Relaxed structures: Cs2CuF6

The amount of O in Cs2CuF6 was varied, by putting it in place of one F atom in cells of 36 and 9 atoms. In each cell the atoms and the lattice relaxed.

O substituting for F in Cs2CuF6 (Fm-3m), 4.17% O, spin-polarized, relaxed in PBEsol (VASP):
{"group": "P4mm", "cell": {"a": 8.864, "c": 8.815}, "sites": [["Cs", "4d", 0.2485, 0.2485, 0.2502], ["Cs", "4d", 0.2508, 0.2508, 0.7502], ["Cu", "1a", 0, 0, 0.9989], ["Cu", "1b", 0.5, 0.5, 0.0014], ["Cu", "2c", 0, 0.5, 0.4997], ["F", "1a", 0, 0, 0.2082], ["F", "1a", 0, 0, 0.79], ["F", "1b", 0.5, 0.5, 0.7944], ["F", "2c", 0, 0.5, 0.2918], ["F", "2c", 0, 0.5, 0.7076], ["F", "4e", 0, 0.2073, 0.9991], ["F", "4e", 0, 0.2925, 0.4999], ["F", "4f", 0.2084, 0.5, 0.4994], ["F", "4f", 0.2903, 0.5, 0.0034], ["O", "1b", 0.5, 0.5, 0.2005]]}

O substituting for F in Cs2CuF6 (Fm-3m), 16.7% O, spin-polarized, relaxed in PBEsol (VASP):
9
Lattice="0 4.3702 4.3702 4.4697 0 4.3702 4.4697 4.3702 0" pbc="T T T"
F 4.457 4.37 1.848
Cs 2.243 2.185 2.185
F 4.457 1.848 4.37
F 1.825 4.37 4.37
O 7.161 4.37 4.37
Cu 8.929 4.37 4.37
F 4.457 6.893 4.37
Cs 6.712 6.555 6.555
F 4.457 4.37 6.893
